Trigonal ZrNb5C4 from first principles

ZrNb5C4 was derived from HfTi5C4 (P3m1; itself made from Ti3C2 by substitution) by replacing Hf by Zr, then replacing Ti by Nb.

Our DFT code relaxed the cell in r2SCAN, with our DFT code's soft PAW datasets, plane waves to 500 eV, Gaussian smearing of 0.1 eV. A copy was also relaxed with the hybrid HSE06 (our DFT code), PBEsol (Quantum ESPRESSO) and the machine-learned potential PET-OMAD-S.

Computing times, on virtual CPUs of a shared AMD EPYC server
Method | k-points | One run
r2SCAN (our DFT code) | 11×11×2 | 44 s on 1 CPU
r2SCAN (VASP) | 11×11×2 | not given
PBEsol (Quantum ESPRESSO) | 11×11×2 | not given
SCAN (VASP) | 11×11×2 | not given
MS1 (VASP) | 11×11×2 | not given
HSE06 (our DFT code) | 10×10×2 | 52 s on 4 CPUs
PET-OMAD-S | n/a | under 1 s on 1 CPU
One run is the wall time to compute the 10-atom cell from scratch, at fixed geometry with those k-points, plus any analysis of its bands, orbitals and charges, which differs between methods.

A machine-learned potential finds that this structure, once disturbed, distorts and gains at least 128 meV per atom. The formation energy's elemental references include diamond-cubic C. HSE06 tends to make a metal's bands too wide and its moments too large, so a GGA is often nearer to measurement. The density of states is a broadened average over interpolated bands, and can be 20% or more from the value at the Fermi level itself.

Formation energy (eV/atom): r2SCAN gives −0.527, HSE06 gives −0.533, PBEsol gives −0.476, PET-OMAD-S gives −0.480
Volume per atom (Å³): r2SCAN gives 13.78, HSE06 gives 13.58, PBEsol gives 13.40, PET-OMAD-S gives 13.53
Density of states at E_F (states/eV per atom): r2SCAN gives 0.56, HSE06 gives 0.42, PBEsol gives 0.60
Highest phonon at Γ (cm⁻¹): HSE06 gives 647, PET-OMAD-S gives 641

It has no band gap in r2SCAN, and the states at the Fermi level are mainly Nb d. It has none in HSE06 either.

At 0 K, HSE06 finds it unstable, with imaginary vibration at the zone centre (down to 72i cm⁻¹).

Trigonal, P3m1 (No. 156), with a = 3.193 Å, c = 15.608 Å
C 1b (1/3, 2/3, 0.9084), 1a (0, 0, 0.4183), 1b (1/3, 2/3, 0.5898), 1a (0, 0, 0.0785)
Nb 1a (0, 0, 0.8383), 1b (1/3, 2/3, 0.3469), 1a (0, 0, 0.6616), 1c (2/3, 1/3, 0.9951), 1c (2/3, 1/3, 0.5042)
Zr 1b (1/3, 2/3, 0.1588)